Relaxed structures: Ti5C2N3

One point defect at a time was put into Ti5C2N3: C vacancy; N vacancy (site 2 of 2); Ti vacancy (site 1 of 3). The perfect cell has 30 atoms. Its lattice was held, and the atoms relaxed.

Ti5C2N3 (C2/m), relaxed in PBEsol (Quantum ESPRESSO):
{"group": "C2/m", "cell": {"a": 9.951, "b": 2.997, "c": 7.344, "beta": 119.58}, "sites": [["C", "4i", 0.2001, 0, 0.2992], ["N", "2c", 0, 0, 0.5], ["N", "4i", 0.1005, 0.5, 0.9015], ["Ti", "2a", 0, 0, 0], ["Ti", "4i", 0.1007, 0.5, 0.3991], ["Ti", "4i", 0.1999, 0, 0.7982]]}

A neutral C vacancy in Ti5C2N3 (C2/m), 30-atom cell, relaxed in PBEsol (Quantum ESPRESSO):
29
Lattice="4.9753 -4.4952 -0.0025 4.9753 4.4952 -0.0025 -3.6216 0 6.3887" pbc="T T T"
Ti 0.045 0 0.075
N 3.625 -3.016 0.614
N 3.626 0 0.639
N 3.625 3.016 0.614
Ti 2.253 -1.525 1.28
Ti 7.218 0 1.295
Ti 2.253 1.525 1.28
C 5.875 -1.483 1.92
C 0.901 0 1.905
C 5.875 1.483 1.92
Ti 4.469 0 2.458
Ti 4.528 -2.981 2.552
Ti 4.528 2.981 2.552
N 3.168 -1.498 3.21
N 8.123 0 3.2
N 3.168 1.498 3.21
Ti 1.867 -2.925 3.797
Ti 1.797 0 3.822
Ti 1.867 2.925 3.797
C 0.448 -1.52 4.476
C 0.448 1.52 4.476
Ti 4.01 -1.569 5.146
Ti -0.897 0 5.116
Ti 4.01 1.569 5.146
N 2.704 -3.005 5.739
N 2.729 0 5.749
N 2.704 3.005 5.739
Ti 1.368 -1.509 6.376
Ti 1.368 1.509 6.376

A neutral N vacancy (site 2 of 2) in Ti5C2N3 (C2/m), 30-atom cell, relaxed in PBEsol (Quantum ESPRESSO):
29
Lattice="4.9753 -4.4952 -0.0025 4.9753 4.4952 -0.0025 -3.6216 0 6.3887" pbc="T T T"
Ti -0.002 0 0.003
N 3.616 -2.986 0.63
N 3.616 2.986 0.63
Ti 2.224 -1.559 1.313
Ti 7.233 0 1.293
Ti 2.224 1.559 1.313
C 5.878 -1.494 1.899
C 0.922 0 1.907
C 5.878 1.494 1.899
Ti 4.535 -2.981 2.543
Ti 4.535 2.981 2.543
Ti 4.555 0 2.628
N 3.167 -1.488 3.187
N -1.806 0 3.203
N 3.167 1.488 3.187
Ti 1.798 -2.976 3.835
Ti 1.788 0 3.833
Ti 1.798 2.976 3.835
C 0.44 -1.485 4.486
C 5.413 0 4.469
C 0.44 1.485 4.486
Ti -0.965 0 5.015
Ti 4.072 -1.515 5.104
Ti 4.072 1.515 5.104
N 2.714 -2.994 5.764
N 2.703 0 5.758
N 2.714 2.994 5.764
Ti 1.416 -1.568 6.351
Ti 1.416 1.568 6.351

A neutral Ti vacancy (site 1 of 3) in Ti5C2N3 (C2/m), 30-atom cell, relaxed in PBEsol (Quantum ESPRESSO):
{"group": "C2/m", "cell": {"a": 9.951, "b": 8.99, "c": 7.344, "beta": 119.58}, "sites": [["C", "4i", 0.203, 0, 0.3077], ["C", "8j", 0.1992, 0.3323, 0.2977], ["N", "2c", 0, 0, 0.5], ["N", "4h", 0, 0.3341, 0.5], ["N", "4i", 0.1018, 0.5, 0.9017], ["N", "8j", 0.104, 0.1738, 0.8972], ["Ti", "4g", 0, 0.325, 0], ["Ti", "4i", 0.0965, 0.5, 0.3942], ["Ti", "4i", 0.1977, 0, 0.8046], ["Ti", "8j", 0.0974, 0.165, 0.3953], ["Ti", "8j", 0.2083, 0.3374, 0.8028]]}
